Relaxed structures: Mg2Ge

In Mg2Ge, one Mg atom in 32 was replaced by Be, Sn or Sb. All runs used one cell of 48 atoms, in which the atoms and the lattice relaxed.

Mg2Ge (Fm-3m), relaxed in r2SCAN+SOC (our DFT code):
{"group": "Fm-3m", "cell": {"a": 6.367}, "sites": [["Ge", "4a", 0, 0, 0], ["Mg", "8c", 0.25, 0.25, 0.25]]}

Mg2Ge (Fm-3m), relaxed in mBEEF (VASP):
{"group": "Fm-3m", "cell": {"a": 6.323}, "sites": [["Ge", "4a", 0, 0, 0], ["Mg", "8c", 0.25, 0.25, 0.25]]}

Be substituting for Mg in Mg2Ge (Fm-3m), 1 in 32, relaxed in r2SCAN (our DFT code):
{"group": "I-43m", "cell": {"a": 12.682}, "sites": [["Be", "2a", 0, 0, 0], ["Ge", "8c", 0.1196, 0.1196, 0.1196], ["Ge", "24g", 0.1252, 0.3746, 0.3746], ["Mg", "6b", 0, 0, 0.5], ["Mg", "8c", 0.2486, 0.2486, 0.2486], ["Mg", "12d", 0, 0.25, 0.5], ["Mg", "12e", 0, 0, 0.2463], ["Mg", "24g", 0.0005, 0.2491, 0.7509]]}

Be substituting for Mg in Mg2Ge (Fm-3m), 1 in 32, relaxed in PBEsol (our DFT code):
{"group": "I-43m", "cell": {"a": 12.674}, "sites": [["Be", "2a", 0, 0, 0], ["Ge", "8c", 0.1185, 0.1185, 0.1185], ["Ge", "24g", 0.125, 0.3745, 0.3745], ["Mg", "6b", 0, 0, 0.5], ["Mg", "8c", 0.2479, 0.2479, 0.2479], ["Mg", "12d", 0, 0.25, 0.5], ["Mg", "12e", 0, 0, 0.2471], ["Mg", "24g", 0.0006, 0.2488, 0.7512]]}

Be substituting for Mg in Mg2Ge (Fm-3m), 1 in 32, relaxed in PBEsol+D3(BJ) (VASP):
{"group": "I-43m", "cell": {"a": 12.523}, "sites": [["Be", "2a", 0, 0, 0], ["Ge", "8c", 0.1185, 0.1185, 0.1185], ["Ge", "24g", 0.125, 0.3744, 0.3744], ["Mg", "6b", 0, 0, 0.5], ["Mg", "8c", 0.2477, 0.2477, 0.2477], ["Mg", "12d", 0, 0.25, 0.5], ["Mg", "12e", 0, 0, 0.2476], ["Mg", "24g", 0.0007, 0.2487, 0.7513]]}

Be substituting for Mg in Mg2Ge (Fm-3m), 1 in 32, relaxed in r2SCAN+SOC (our DFT code):
{"group": "I-43m", "cell": {"a": 12.681}, "sites": [["Be", "2a", 0, 0, 0], ["Ge", "8c", 0.1196, 0.1196, 0.1196], ["Ge", "24g", 0.1252, 0.3746, 0.3746], ["Mg", "6b", 0, 0, 0.5], ["Mg", "8c", 0.2486, 0.2486, 0.2486], ["Mg", "12d", 0, 0.25, 0.5], ["Mg", "12e", 0, 0, 0.2463], ["Mg", "24g", 0.0005, 0.2491, 0.7509]]}

Be substituting for Mg in Mg2Ge (Fm-3m), 1 in 32, relaxed in mBEEF (VASP):
{"group": "I-43m", "cell": {"a": 12.652}, "sites": [["Be", "2a", 0, 0, 0], ["Ge", "8c", 0.1187, 0.1187, 0.1187], ["Ge", "24g", 0.1247, 0.3727, 0.3727], ["Mg", "6b", 0, 0, 0.5], ["Mg", "8c", 0.247, 0.247, 0.247], ["Mg", "12d", 0, 0.25, 0.5], ["Mg", "12e", 0, 0, 0.2479], ["Mg", "24g", 0.0017, 0.2483, 0.7517]]}

Sn substituting for Mg in Mg2Ge (Fm-3m), 1 in 32, relaxed in r2SCAN (our DFT code):
{"group": "I-43m", "cell": {"a": 12.787}, "sites": [["Ge", "8c", 0.13, 0.13, 0.13], ["Ge", "24g", 0.1244, 0.1244, 0.6251], ["Mg", "6b", 0, 0, 0.5], ["Mg", "8c", 0.2459, 0.2459, 0.7541], ["Mg", "12d", 0, 0.25, 0.5], ["Mg", "12e", 0, 0, 0.2512], ["Mg", "24g", 0.0015, 0.251, 0.251], ["Sn", "2a", 0, 0, 0]]}

Sn substituting for Mg in Mg2Ge (Fm-3m), 1 in 32, relaxed in PBEsol (our DFT code):
{"group": "I-43m", "cell": {"a": 12.769}, "sites": [["Ge", "8c", 0.1287, 0.1287, 0.1287], ["Ge", "24g", 0.1246, 0.1246, 0.625], ["Mg", "6b", 0, 0, 0.5], ["Mg", "8c", 0.2464, 0.2464, 0.7536], ["Mg", "12d", 0, 0.25, 0.5], ["Mg", "12e", 0, 0, 0.2516], ["Mg", "24g", 0.0008, 0.2509, 0.2509], ["Sn", "2a", 0, 0, 0]]}

Sn substituting for Mg in Mg2Ge (Fm-3m), 1 in 32, relaxed in PBEsol+D3(BJ) (VASP):
{"group": "I-43m", "cell": {"a": 12.616}, "sites": [["Ge", "8c", 0.1287, 0.1287, 0.1287], ["Ge", "24g", 0.1246, 0.1246, 0.6249], ["Mg", "6b", 0, 0, 0.5], ["Mg", "8c", 0.2463, 0.2463, 0.7537], ["Mg", "12d", 0, 0.25, 0.5], ["Mg", "12e", 0, 0, 0.2516], ["Mg", "24g", 0.0007, 0.2509, 0.2509], ["Sn", "2a", 0, 0, 0]]}

Sn substituting for Mg in Mg2Ge (Fm-3m), 1 in 32, relaxed in r2SCAN+SOC (our DFT code):
{"group": "I-43m", "cell": {"a": 12.786}, "sites": [["Ge", "8c", 0.13, 0.13, 0.13], ["Ge", "24g", 0.1244, 0.1244, 0.6252], ["Mg", "6b", 0, 0, 0.5], ["Mg", "8c", 0.2459, 0.2459, 0.7541], ["Mg", "12d", 0, 0.25, 0.5], ["Mg", "12e", 0, 0, 0.2511], ["Mg", "24g", 0.0015, 0.251, 0.251], ["Sn", "2a", 0, 0, 0]]}

Sb substituting for Mg in Mg2Ge (Fm-3m), 1 in 32, relaxed in r2SCAN (our DFT code):
{"group": "I-43m", "cell": {"a": 12.786}, "sites": [["Ge", "8c", 0.1302, 0.1302, 0.1302], ["Ge", "24g", 0.1244, 0.1244, 0.6253], ["Mg", "6b", 0, 0, 0.5], ["Mg", "8c", 0.2449, 0.2449, 0.7551], ["Mg", "12d", 0, 0.25, 0.5], ["Mg", "12e", 0, 0, 0.2512], ["Mg", "24g", 0.0014, 0.2513, 0.2513], ["Sb", "2a", 0, 0, 0]]}

Sb substituting for Mg in Mg2Ge (Fm-3m), 1 in 32, relaxed in PBEsol (our DFT code):
{"group": "I-43m", "cell": {"a": 12.776}, "sites": [["Ge", "8c", 0.1294, 0.1294, 0.1294], ["Ge", "24g", 0.1246, 0.1246, 0.6251], ["Mg", "6b", 0, 0, 0.5], ["Mg", "8c", 0.2454, 0.2454, 0.7546], ["Mg", "12d", 0, 0.25, 0.5], ["Mg", "12e", 0, 0, 0.2516], ["Mg", "24g", 0.0008, 0.2511, 0.2511], ["Sb", "2a", 0, 0, 0]]}

Sb substituting for Mg in Mg2Ge (Fm-3m), 1 in 32, relaxed in PBEsol+D3(BJ) (VASP):
{"group": "I-43m", "cell": {"a": 12.621}, "sites": [["Ge", "8c", 0.1297, 0.1297, 0.1297], ["Ge", "24g", 0.1246, 0.1246, 0.6251], ["Mg", "6b", 0, 0, 0.5], ["Mg", "8c", 0.2453, 0.2453, 0.7547], ["Mg", "12d", 0, 0.25, 0.5], ["Mg", "12e", 0, 0, 0.2517], ["Mg", "24g", 0.0007, 0.2512, 0.2512], ["Sb", "2a", 0, 0, 0]]}

Sb substituting for Mg in Mg2Ge (Fm-3m), 1 in 32, relaxed in r2SCAN+SOC (our DFT code):
{"group": "I-43m", "cell": {"a": 12.786}, "sites": [["Ge", "8c", 0.1303, 0.1303, 0.1303], ["Ge", "24g", 0.1243, 0.1243, 0.6254], ["Mg", "6b", 0, 0, 0.5], ["Mg", "8c", 0.2449, 0.2449, 0.7551], ["Mg", "12d", 0, 0.25, 0.5], ["Mg", "12e", 0, 0, 0.2511], ["Mg", "24g", 0.0014, 0.2513, 0.2513], ["Sb", "2a", 0, 0, 0]]}

Sb substituting for Mg in Mg2Ge (Fm-3m), 1 in 32, relaxed in mBEEF (VASP):
{"group": "I-43m", "cell": {"a": 12.756}, "sites": [["Ge", "8c", 0.1348, 0.1348, 0.1348], ["Ge", "24g", 0.1224, 0.1224, 0.6256], ["Mg", "6b", 0, 0, 0.5], ["Mg", "8c", 0.2411, 0.2411, 0.7589], ["Mg", "12d", 0, 0.25, 0.5], ["Mg", "12e", 0, 0, 0.2478], ["Mg", "24g", 0.0031, 0.2524, 0.2524], ["Sb", "2a", 0, 0, 0]]}

Sb substituting for Mg in Mg2Ge (Fm-3m), 1 in 32, relaxed in LDA (SIESTA):
{"group": "I-43m", "cell": {"a": 12.685}, "sites": [["Ge", "8c", 0.1301, 0.1301, 0.1301], ["Ge", "24g", 0.1245, 0.1245, 0.6251], ["Mg", "6b", 0, 0, 0.5], ["Mg", "8c", 0.2451, 0.2451, 0.7549], ["Mg", "12d", 0, 0.25, 0.5], ["Mg", "12e", 0, 0, 0.2516], ["Mg", "24g", 0.001, 0.2511, 0.2511], ["Sb", "2a", 0, 0, 0]]}
